Relaxed structures: PbTi3O7

In PbTi3O7, one Pb atom in 4 was replaced by Ag or Sn. All runs used one cell of 44 atoms, in which the atoms and the lattice relaxed.

PbTi3O7 (P21/m), relaxed in HSE06:
{"group": "P2_1/m", "cell": {"a": 6.598, "b": 3.793, "c": 10.757, "beta": 98.3}, "sites": [["O", "2e", 0.0453, 0.75, 0.3698], ["O", "2e", 0.1693, 0.75, 0.0572], ["O", "2e", 0.2523, 0.25, 0.822], ["O", "2e", 0.2546, 0.75, 0.6153], ["O", "2e", 0.3539, 0.25, 0.4786], ["O", "2e", 0.4356, 0.75, 0.2865], ["O", "2e", 0.4747, 0.25, 0.0721], ["Pb", "2e", 0.001, 0.25, 0.1496], ["Ti", "2e", 0.256, 0.25, 0.6546], ["Ti", "2e", 0.3037, 0.75, 0.4342], ["Ti", "2e", 0.4486, 0.75, 0.1015]]}

PbTi3O7 (P21/m), relaxed in r2SCAN+rVV10:
{"group": "P2_1/m", "cell": {"a": 6.581, "b": 3.801, "c": 10.705, "beta": 98.16}, "sites": [["O", "2e", 0.0442, 0.75, 0.3716], ["O", "2e", 0.1665, 0.75, 0.0547], ["O", "2e", 0.2494, 0.25, 0.8251], ["O", "2e", 0.2565, 0.75, 0.6181], ["O", "2e", 0.3561, 0.25, 0.4787], ["O", "2e", 0.4331, 0.75, 0.2852], ["O", "2e", 0.4733, 0.25, 0.0739], ["Pb", "2e", 0.0073, 0.25, 0.1511], ["Ti", "2e", 0.2536, 0.25, 0.6562], ["Ti", "2e", 0.3064, 0.75, 0.4353], ["Ti", "2e", 0.448, 0.75, 0.1011]]}

PbTi3O7 (P21/m), relaxed in PBEsol0:
{"group": "P2_1/m", "cell": {"a": 6.532, "b": 3.77, "c": 10.655, "beta": 98.29}, "sites": [["O", "2e", 0.0449, 0.75, 0.3707], ["O", "2e", 0.1674, 0.75, 0.0557], ["O", "2e", 0.251, 0.25, 0.8235], ["O", "2e", 0.2555, 0.75, 0.6163], ["O", "2e", 0.356, 0.25, 0.4791], ["O", "2e", 0.4348, 0.75, 0.2858], ["O", "2e", 0.4739, 0.25, 0.0727], ["Pb", "2e", 0.0041, 0.25, 0.1501], ["Ti", "2e", 0.2547, 0.25, 0.6552], ["Ti", "2e", 0.3057, 0.75, 0.4349], ["Ti", "2e", 0.4487, 0.75, 0.1013]]}

Ag substituting for Pb in PbTi3O7 (P21/m), 1 in 4, spin-polarized, relaxed in HSE06:
44
Lattice="0 -7.5084 0 6.5708 -3.7542 0.0533 -1.4297 3.7542 10.7084" pbc="T T T"
O 2.775 -8.447 0.784
O 0.955 -6.326 0.777
O 0.955 -3.059 0.777
O 3.18 -4.693 0.906
Ti 2.746 -6.55 1.177
Ti 2.746 -2.836 1.177
Ag 6.194 -8.447 1.493
Pb 6.286 -4.693 1.618
O 4.736 -6.775 1.919
O 4.736 -2.611 1.919
O 2.531 -6.579 3.108
O 2.531 -2.806 3.108
Ti 4.488 -6.604 3.721
Ti 4.488 -2.781 3.721
O -0.168 -2.785 3.926
O -0.168 0.908 3.926
O 4.411 -4.693 4.104
O 4.424 -8.447 4.211
Ti 1.415 -6.571 4.656
Ti 1.415 -2.815 4.656
O 1.66 -4.693 5.124
O 1.693 -0.939 5.163
O 3.536 -6.565 5.596
O 3.536 -2.821 5.596
Ti 3.788 -4.693 6.086
Ti 3.781 -0.939 6.117
O 0.785 -2.808 6.579
O 0.785 0.931 6.579
O 5.366 -8.447 6.826
O 5.37 -4.693 6.835
Ti 0.747 -4.693 7.006
Ti 0.762 -0.939 7.032
O 2.648 -4.693 7.611
O 2.684 -0.939 7.686
O 0.456 -4.693 8.784
O 0.48 -0.939 8.829
Pb -1.217 -2.763 9.14
Pb -1.217 0.886 9.14
Ti 2.248 -4.693 9.627
Ti 2.33 -0.939 9.672
O 4.01 -4.693 9.912
O 2.042 -2.807 10.007
O 2.042 0.93 10.007
O 4.107 -0.939 10.122

Ag substituting for Pb in PbTi3O7 (P21/m), 1 in 4, spin-polarized, relaxed in PBEsol:
44
Lattice="0 -7.5099 0 6.5661 -3.755 0.0592 -1.4188 3.755 10.6703" pbc="T T T"
O 2.791 -8.449 0.789
O 0.955 -6.352 0.76
O 0.955 -3.036 0.76
O 3.17 -4.694 0.904
Ti 2.762 -6.552 1.17
Ti 2.762 -2.835 1.17
Ag 6.188 -8.449 1.487
Pb 6.319 -4.694 1.644
O 4.732 -6.751 1.89
O 4.732 -2.636 1.89
O 2.52 -6.587 3.095
O 2.52 -2.8 3.095
Ti 4.496 -6.603 3.705
Ti 4.496 -2.784 3.705
O -0.171 -2.774 3.912
O -0.171 0.897 3.912
O 4.399 -4.694 4.087
O 4.42 -8.449 4.187
Ti 1.431 -6.573 4.645
Ti 1.431 -2.814 4.645
O 1.672 -4.694 5.112
O 1.706 -0.939 5.154
O 3.518 -6.567 5.583
O 3.518 -2.821 5.583
Ti 3.771 -4.694 6.068
Ti 3.763 -0.939 6.096
O 0.783 -2.809 6.574
O 0.783 0.932 6.574
O 5.368 -8.449 6.81
O 5.372 -4.694 6.823
Ti 0.73 -4.694 6.984
Ti 0.743 -0.939 7.012
O 2.653 -4.694 7.599
O 2.692 -0.939 7.671
O 0.444 -4.694 8.78
O 0.474 -0.939 8.828
Pb -1.198 -2.771 9.124
Pb -1.198 0.894 9.124
Ti 2.261 -4.694 9.587
Ti 2.344 -0.939 9.631
O 4.041 -4.694 9.889
O 2.064 -2.809 9.949
O 2.064 0.932 9.949
O 4.134 -0.939 10.095

Ag substituting for Pb in PbTi3O7 (P21/m), 1 in 4, spin-polarized, relaxed in r2SCAN:
44
Lattice="0 -7.5354 0 6.5869 -3.7677 0.0542 -1.4316 3.7677 10.7006" pbc="T T T"
O 0.96 -6.374 0.748
O 0.96 -3.045 0.748
O 2.801 -8.477 0.789
O 3.171 -4.71 0.9
Ti 2.766 -6.573 1.17
Ti 2.766 -2.846 1.17
Ag 6.221 -8.477 1.509
Pb 6.343 -4.71 1.639
O 4.745 -6.767 1.899
O 4.745 -2.652 1.899
O 2.522 -6.607 3.1
O 2.522 -2.813 3.1
Ti 4.505 -6.626 3.712
Ti 4.505 -2.794 3.712
O -0.176 -2.803 3.925
O -0.176 0.919 3.925
O 4.415 -4.71 4.094
O 4.42 -8.477 4.189
Ti 1.426 -6.593 4.656
Ti 1.426 -2.826 4.656
O 1.674 -4.71 5.125
O 1.695 -0.942 5.16
O 3.531 -6.589 5.595
O 3.531 -2.83 5.595
Ti 3.782 -4.71 6.08
Ti 3.777 -0.942 6.108
O 0.788 -2.819 6.591
O 0.788 0.935 6.591
O 5.384 -8.477 6.81
O 5.386 -4.71 6.826
Ti 0.729 -4.71 7.009
Ti 0.741 -0.942 7.032
O 2.661 -4.71 7.619
O 2.699 -0.942 7.689
O 0.443 -4.71 8.799
O 0.469 -0.942 8.844
Pb -1.224 -2.776 9.147
Pb -1.224 0.892 9.147
Ti 2.267 -4.71 9.616
Ti 2.347 -0.942 9.656
O 4.042 -4.71 9.934
O 2.066 -2.818 9.978
O 2.066 0.934 9.978
O 4.133 -0.942 10.135

Ag substituting for Pb in PbTi3O7 (P21/m), 1 in 4, spin-polarized, relaxed in r2SCAN+rVV10:
44
Lattice="0 -7.5277 0 6.5628 -3.7639 0.0554 -1.4241 3.7639 10.6513" pbc="T T T"
O 0.951 -6.365 0.737
O 0.951 -3.045 0.737
O 2.783 -8.469 0.79
O 3.161 -4.705 0.904
Ti 2.754 -6.565 1.159
Ti 2.754 -2.845 1.159
Ag 6.204 -8.469 1.51
Pb 6.344 -4.705 1.642
O 4.733 -6.761 1.877
O 4.733 -2.649 1.877
O 2.51 -6.6 3.083
O 2.51 -2.809 3.083
Ti 4.489 -6.619 3.687
Ti 4.489 -2.791 3.687
O -0.176 -2.805 3.909
O -0.176 0.923 3.909
O 4.398 -4.705 4.067
O 4.399 -8.469 4.159
Ti 1.424 -6.586 4.641
Ti 1.424 -2.824 4.641
O 1.674 -4.705 5.104
O 1.692 -0.941 5.137
O 3.516 -6.582 5.571
O 3.516 -2.827 5.571
Ti 3.768 -4.705 6.047
Ti 3.761 -0.941 6.075
O 0.789 -2.816 6.573
O 0.789 0.934 6.573
O 5.369 -8.469 6.772
O 5.371 -4.705 6.792
Ti 0.726 -4.705 6.985
Ti 0.738 -0.941 7.01
O 2.658 -4.705 7.593
O 2.697 -0.941 7.66
O 0.433 -4.705 8.772
O 0.463 -0.941 8.818
Pb 5.33 -6.539 9.149
Pb 5.33 -2.871 9.149
Ti 2.263 -4.705 9.576
Ti 2.345 -0.941 9.617
O 4.034 -4.705 9.902
O 2.064 -2.815 9.926
O 2.064 0.933 9.926
O 4.129 -0.941 10.102

Ag substituting for Pb in PbTi3O7 (P21/m), 1 in 4, spin-polarized, relaxed in PBEsol0:
44
Lattice="0 -7.4633 0 6.5054 -3.7316 0.0521 -1.4166 3.7316 10.6087" pbc="T T T"
O 2.735 -8.396 0.777
O 0.933 -6.28 0.763
O 0.933 -3.049 0.763
O 3.153 -4.665 0.905
Ti 2.716 -6.509 1.158
Ti 2.716 -2.82 1.158
Ag 6.123 -8.396 1.469
Pb 6.245 -4.665 1.608
O 4.695 -6.743 1.883
O 4.695 -2.586 1.883
O 2.505 -6.54 3.075
O 2.505 -2.789 3.075
Ti 4.448 -6.565 3.678
Ti 4.448 -2.764 3.678
O -0.166 -2.769 3.891
O -0.166 0.903 3.891
O 4.364 -4.665 4.059
O 4.375 -8.396 4.164
Ti 1.412 -6.531 4.621
Ti 1.412 -2.798 4.621
O 1.66 -4.665 5.084
O 1.686 -0.933 5.122
O 3.49 -6.526 5.54
O 3.49 -2.803 5.54
Ti 3.739 -4.665 6.021
Ti 3.733 -0.933 6.053
O 0.781 -2.791 6.527
O 0.781 0.925 6.527
O 5.318 -8.396 6.752
O 5.321 -4.665 6.765
Ti 0.731 -4.665 6.946
Ti 0.745 -0.933 6.975
O 2.628 -4.665 7.551
O 2.664 -0.933 7.625
O 0.439 -4.665 8.715
O 0.468 -0.933 8.764
Pb 5.285 -6.479 9.099
Pb 5.285 -2.85 9.099
Ti 2.223 -4.665 9.539
Ti 2.309 -0.933 9.584
O 3.978 -4.665 9.832
O 2.024 -2.789 9.909
O 2.024 0.924 9.909
O 4.081 -0.933 10.043

Sn substituting for Pb in PbTi3O7 (P21/m), 1 in 4, relaxed in HSE06:
44
Lattice="0 -7.5731 0 6.5848 -3.7866 -0.0118 -1.5369 3.7866 10.6433" pbc="T T T"
O 1.003 -6.535 0.599
O 1.003 -2.931 0.599
O 2.947 -8.52 0.76
O 3.035 -4.733 0.763
Ti 2.795 -6.621 1.093
Ti 2.795 -2.845 1.093
Sn -0.181 -4.733 1.441
Pb -0.226 -0.947 1.591
O 4.648 -6.61 1.877
O 4.648 -2.856 1.877
O 2.423 -6.647 3.039
O 2.423 -2.82 3.039
Ti 4.39 -6.634 3.661
Ti 4.39 -2.832 3.661
O -0.277 -2.786 3.963
O -0.277 0.893 3.963
O 4.327 -8.52 4.097
O 4.293 -4.733 4.083
Ti 1.338 -6.629 4.614
Ti 1.338 -2.837 4.614
O 1.588 -4.733 5.098
O 1.617 -0.947 5.105
O 3.454 -6.626 5.542
O 3.454 -2.841 5.542
Ti 3.72 -4.733 6.003
Ti 3.714 -0.947 6.011
O 0.738 -2.841 6.555
O 0.738 0.948 6.555
O 5.324 -8.52 6.705
O 5.322 -4.733 6.694
Ti 0.678 -4.733 6.959
Ti 0.688 -0.947 6.966
O 2.626 -4.733 7.61
O 2.628 -0.947 7.595
O 0.403 -0.947 8.75
O 0.388 -4.733 8.758
Pb 5.264 -6.631 9.019
Pb 5.264 -2.835 9.019
Ti 2.228 -4.733 9.552
Ti 2.249 -0.947 9.562
O 2.038 -2.845 9.876
O 2.038 0.952 9.876
O 4.036 -0.947 10.019
O 4.021 -4.733 10.096

Sn substituting for Pb in PbTi3O7 (P21/m), 1 in 4, relaxed in PBEsol:
44
Lattice="0 -7.5705 0 6.5785 -3.7853 0.0029 -1.5118 3.7853 10.6074" pbc="T T T"
O 0.996 -6.543 0.605
O 0.996 -2.92 0.605
O 2.946 -8.517 0.776
O 3.042 -4.732 0.79
Ti 2.794 -6.619 1.092
Ti 2.794 -2.844 1.092
Sn -0.203 -4.732 1.465
Pb -0.203 -0.946 1.591
O 4.673 -6.638 1.857
O 4.673 -2.826 1.857
O 2.427 -6.641 3.03
O 2.427 -2.823 3.03
Ti 4.405 -6.631 3.652
Ti 4.405 -2.832 3.652
O -0.268 -2.791 3.948
O -0.268 0.898 3.948
O 4.336 -8.517 4.08
O 4.303 -4.732 4.059
Ti 1.363 -6.626 4.607
Ti 1.363 -2.837 4.607
O 1.616 -4.732 5.085
O 1.639 -0.946 5.091
O 3.449 -6.623 5.534
O 3.449 -2.84 5.534
Ti 3.713 -4.732 5.991
Ti 3.709 -0.946 5.998
O 0.749 -2.84 6.552
O 0.749 0.947 6.552
O 5.336 -8.517 6.696
O 5.336 -4.732 6.683
Ti 0.679 -4.732 6.947
Ti 0.687 -0.946 6.953
O 2.646 -4.732 7.595
O 2.647 -0.946 7.585
O 0.403 -0.946 8.749
O 0.39 -4.732 8.754
Pb 5.267 -6.626 8.996
Pb 5.267 -2.838 8.996
Ti 2.245 -4.732 9.527
Ti 2.268 -0.946 9.536
O 2.057 -2.842 9.832
O 2.057 0.949 9.832
O 4.066 -0.946 9.998
O 4.044 -4.732 10.069

Sn substituting for Pb in PbTi3O7 (P21/m), 1 in 4, relaxed in r2SCAN:
44
Lattice="0 -7.596 0 6.5945 -3.798 -0.0046 -1.5275 3.798 10.6474" pbc="T T T"
O 0.997 -6.548 0.589
O 0.997 -2.947 0.589
O 2.94 -8.545 0.773
O 3.041 -4.747 0.78
Ti 2.8 -6.641 1.095
Ti 2.8 -2.854 1.095
Sn -0.166 -4.747 1.443
Pb -0.203 -0.949 1.595
O 4.673 -6.639 1.865
O 4.673 -2.856 1.865
O 2.422 -6.668 3.036
O 2.422 -2.827 3.036
Ti 4.414 -6.655 3.66
Ti 4.414 -2.84 3.66
O -0.279 -2.789 3.979
O -0.279 0.89 3.979
O 4.335 -8.545 4.09
O 4.295 -4.747 4.071
Ti 1.356 -6.649 4.623
Ti 1.356 -2.846 4.623
O 1.604 -4.747 5.103
O 1.635 -0.949 5.111
O 3.456 -6.646 5.549
O 3.456 -2.849 5.549
Ti 3.721 -4.747 6.004
Ti 3.714 -0.95 6.014
O 0.75 -2.85 6.577
O 0.75 0.951 6.577
O 5.344 -8.545 6.705
O 5.344 -4.747 6.69
Ti 0.672 -4.747 6.971
Ti 0.682 -0.949 6.978
O 2.649 -4.747 7.624
O 2.65 -0.949 7.611
O 0.383 -4.747 8.781
O 0.399 -0.949 8.774
Pb 5.263 -6.651 9.023
Pb 5.263 -2.844 9.023
Ti 2.244 -4.747 9.556
Ti 2.265 -0.949 9.569
O 2.057 -2.853 9.871
O 2.057 0.954 9.871
O 4.065 -0.949 10.041
O 4.042 -4.747 10.121

Sn substituting for Pb in PbTi3O7 (P21/m), 1 in 4, relaxed in r2SCAN+rVV10:
44
Lattice="0 -7.5867 0 6.5673 -3.7933 -0.0014 -1.5162 3.7933 10.5989" pbc="T T T"
O 0.988 -6.542 0.578
O 0.988 -2.941 0.578
O 2.924 -8.535 0.776
O 3.029 -4.742 0.787
Ti 2.786 -6.633 1.086
Ti 2.786 -2.85 1.086
Sn -0.159 -4.742 1.45
Pb -0.181 -0.948 1.597
O 4.666 -6.638 1.844
O 4.666 -2.845 1.844
O 2.409 -6.661 3.019
O 2.409 -2.822 3.019
Ti 4.397 -6.647 3.636
Ti 4.397 -2.837 3.636
O 4.273 -4.742 4.04
O -0.281 -2.781 3.97
O -0.281 0.885 3.97
O 4.317 -8.535 4.062
Ti 1.355 -6.641 4.609
Ti 1.355 -2.842 4.609
O 1.603 -4.742 5.08
O 1.636 -0.948 5.09
O 3.441 -6.637 5.526
O 3.441 -2.846 5.526
Ti 3.707 -4.742 5.972
Ti 3.699 -0.948 5.983
O 0.755 -2.846 6.56
O 0.755 0.95 6.56
O 5.33 -8.535 6.67
O 5.331 -4.742 6.654
Ti 0.671 -4.742 6.949
Ti 0.682 -0.948 6.956
O 2.648 -4.742 7.595
O 2.649 -0.948 7.584
O 0.392 -0.948 8.748
O 0.377 -4.742 8.754
Pb 5.228 -6.641 8.977
Pb 5.228 -2.842 8.977
Ti 2.24 -4.742 9.518
Ti 2.264 -0.948 9.532
O 2.057 -2.849 9.82
O 2.057 0.952 9.82
O 4.06 -0.948 10.01
O 4.035 -4.742 10.087

Sn substituting for Pb in PbTi3O7 (P21/m), 1 in 4, relaxed in PBEsol0:
44
Lattice="0 -7.5256 0 6.5209 -3.7628 -0.0084 -1.5168 3.7628 10.5408" pbc="T T T"
O 0.986 -6.496 0.583
O 0.986 -2.911 0.583
O 2.914 -8.466 0.757
O 3.001 -4.704 0.765
Ti 2.77 -6.579 1.08
Ti 2.77 -2.828 1.08
Sn -0.167 -4.704 1.44
Pb -0.207 -0.941 1.576
O 4.617 -6.576 1.844
O 4.617 -2.831 1.844
O 2.4 -6.605 3.005
O 2.4 -2.802 3.005
Ti 4.357 -6.593 3.621
Ti 4.357 -2.814 3.621
O -0.276 -2.767 3.934
O -0.276 0.885 3.934
O 4.248 -4.704 4.033
O 4.285 -8.466 4.052
Ti 1.337 -6.587 4.577
Ti 1.337 -2.82 4.577
O 1.588 -4.704 5.055
O 1.612 -0.941 5.06
O 3.413 -6.585 5.486
O 3.413 -2.823 5.486
Ti 3.675 -4.704 5.941
Ti 3.672 -0.941 5.949
O 0.737 -2.824 6.502
O 0.737 0.942 6.502
O 5.279 -8.466 6.638
O 5.277 -4.704 6.623
Ti 0.667 -4.704 6.901
Ti 0.672 -0.941 6.905
O 2.608 -4.704 7.543
O 2.609 -0.941 7.53
O 0.378 -4.704 8.691
O 0.391 -0.941 8.682
Pb 5.201 -6.589 8.934
Pb 5.201 -2.818 8.934
Ti 2.211 -4.704 9.466
Ti 2.232 -0.941 9.468
O 2.028 -2.825 9.775
O 2.028 0.944 9.775
O 4.013 -0.941 9.936
O 3.994 -4.704 10.015
